Crystal record: Hf6W6Bi3Sb (R3)

Hf6W6Bi3Sb was built from Hf3W3Sb2 (R32; itself made from Nb3Sb by substitution) by replacing 75% of the Sb by Bi in an ordered pattern.

We optimised the atoms and lattice with plane-wave PBE in Quantum ESPRESSO, keeping the symmetry. For comparison we relaxed it with the machine-learned potential PET-OMAD-S.

Computing times, on virtual CPUs of a shared server
Method | k-points | One run
PBE (Quantum ESPRESSO) | 5×5×5 | 5.3 min on 8 CPUs
PET-OMAD-S | n/a | under 1 s on 1 CPU
One run is the wall time to compute the 16-atom cell from scratch, at fixed geometry with those k-points, plus any analysis of its bands, orbitals and charges, which differs between methods.

The density of states is a broadened average over interpolated bands, and can be 20% or more from the value at the Fermi level itself.

data_Hf6W6Bi3Sb
_symmetry_space_group_name_H-M 'R3'
_symmetry_Int_Tables_number 146
_cell_length_a 7.587
_cell_length_b 7.587
_cell_length_c 18.896
_cell_angle_alpha 90
_cell_angle_beta 90
_cell_angle_gamma 120
loop_
_atom_site_label
_atom_site_fract_x
_atom_site_fract_y
_atom_site_fract_z
Bi1 0 0 0.3718
Sb1 0 0 0.8699
Bi2 0 0 0.1293
Bi3 0 0 0.6291
Hf1 0.2608 0.2578 0.2493
Hf2 0.4118 0.3318 0.0844
W1 0.0849 0.4234 0.1687
W2 0.435 0.0989 0.3309

At 0 K, PET-OMAD-S finds no imaginary vibration at the zone centre. In PBE it is unstable against its elements.

Formation energy (eV/atom): PBE gives 0.296, PET-OMAD-S gives 0.226
Volume per atom (Å³): PBE gives 19.63, PET-OMAD-S gives 18.90
Bulk modulus (GPa): PET-OMAD-S gives 166
Density of states within 0.4 eV of E_F (states/eV per atom): PBE gives 0.60

It has no band gap in PBE, and the states at the Fermi level are mainly W d and Hf d.